Crystal record: MoPd4 (I4/m)

The starting structure is a calculated one from the Open Quantum Materials Database.

Method
r2SCAN: meta-GGA DFT (VASP), gave the structure
PBEsol: plane-wave DFT (VASP), relaxed for itself
MACE-MPA-0: machine-learned potential, relaxed for itself

Computing times, on virtual CPUs of a shared Intel Xeon server
Method | k-points | One run
r2SCAN (VASP) | 11×11×11 | not given
r2SCAN (GPAW) | 11×11×11 | 5.8 min on 8 CPUs
PBEsol (VASP) | 11×11×11 | not given
TPSS (VASP) | 11×11×11 | not given
MACE-MPA-0 | n/a | under 1 s on 1 CPU
PBEsol+DMFT (w2dynamics) | 12×12×12 | not given
One run is the wall time to compute the 5-atom cell from scratch, at fixed geometry with those k-points, plus any analysis of its bands, orbitals and charges, which differs between methods. DMFT's k-points and times are for primitive cells, which can have fewer atoms, and one run covers its bands and all the iterations of its loop.

The density of states is a broadened average over interpolated bands, and can be 20% or more from the value at the Fermi level itself.

Structure
The crystal is tetragonal (I4/m). Its primitive cell in JSON:
{"lattice_angstrom": [[3.1074, 3.1074, -1.9246], [-3.1074, -3.1074, -1.9246], [-3.1074, 3.1074, 1.9246]], "species": ["Mo", "Pd", "Pd", "Pd", "Pd"], "fractional": [[0.0, 0.0, 0.0], [0.2054, 0.3979, 0.6033], [0.7946, 0.6021, 0.3967], [0.6021, 0.2054, 0.8075], [0.3979, 0.7946, 0.1925]]}

Properties
Formation energy (eV/atom): r2SCAN gives −0.086, PBEsol gives −0.125, MACE-MPA-0 gives −0.091
Volume per atom (Å³): r2SCAN gives 14.87, PBEsol gives 14.50, MACE-MPA-0 gives 15.29
Bulk modulus (GPa): MACE-MPA-0 gives 193
Density of states at E_F (states/eV per atom): r2SCAN gives 0.80, PBEsol gives 0.82
Highest phonon at Γ (cm⁻¹): PBEsol gives 219, MACE-MPA-0 gives 184

It has no band gap in r2SCAN, and the states at the Fermi level are mainly Pd d and Mo d. Dynamical mean-field theory (PBEsol+DMFT in w2dynamics; U = 3.2 eV and J = 0.53 eV on Mo d; U = 5.1 eV and J = 0.7 eV on Pd d) describes the paramagnet at 600 K. Such results depend on U and J. The paramagnet is a Fermi liquid. It has a mass enhancement of 1.2 and no large unscreened d moment.

Stability
At 0 K, PBEsol finds no imaginary vibration at the zone centre.